Trigonal Mg4CePtAg2 from first principles

The starting structure is that of Mg2CeAg (Fm-3m), with half of the Ce replaced by Pt in one ordered arrangement.

Method
The geometry is from PBEsol (GPAW, 550 eV cutoff) under symmetry constraints. Values from the machine-learned potential PET-OMat-S follow a separate relaxation.

Computing times, on virtual CPUs of a shared server
Method | k-points | One run
PBEsol (GPAW) | 9×9×9 | 11 min on 8 CPUs
PET-OMat-S | n/a | under 1 s on 1 CPU
One run is the wall time to compute the 8-atom cell from scratch, at fixed geometry with those k-points, plus any analysis of its bands, orbitals and charges, which differs between methods.

A machine-learned potential finds that this structure, once disturbed, distorts and gains at least 19 meV per atom. The density of states is a broadened average over interpolated bands, and can be 20% or more from the value at the Fermi level itself. The spins were started parallel, and another order may lie lower. The k-mesh alone can make changes of about 3% in the density of states, so its trend here is hardly resolved.

Properties
Property | PBEsol | PET-OMat-S
Formation energy (eV/atom) | −0.223 | −0.285
Spin moment per atom (μB) | 0.12 | n/a
Volume per atom (Å³) | 20.44 | 22.46
Bulk modulus (GPa) | n/a | 92
Density of states at E_F (states/eV per atom) | 1.56 | n/a

It has no band gap in PBEsol, and the states at the Fermi level are mainly Ce f. In VASP, PBEsol gives a density of states at E_F of 1.36 states/eV per atom.

Stability
At 0 K, PET-OMat-S finds it unstable, with imaginary vibration in a supercell of 32 atoms (down to 34i cm⁻¹).

Structure
The crystal is trigonal (R-3m). Its primitive cell in extended XYZ format, in Å:
8
Lattice="-2.3225 0 -4.0227 -2.3225 0 4.0227 2.3225 8.7519 1.3409" pbc="T T T"
Mg 0 6.928 2.682
Mg -2.322 1.824 -1.341
Mg 0 3.616 0
Mg -2.322 5.136 1.341
Ag 0 6.7 0
Ag -2.322 2.052 1.341
Ce 0 0 0
Pt 0 4.376 2.682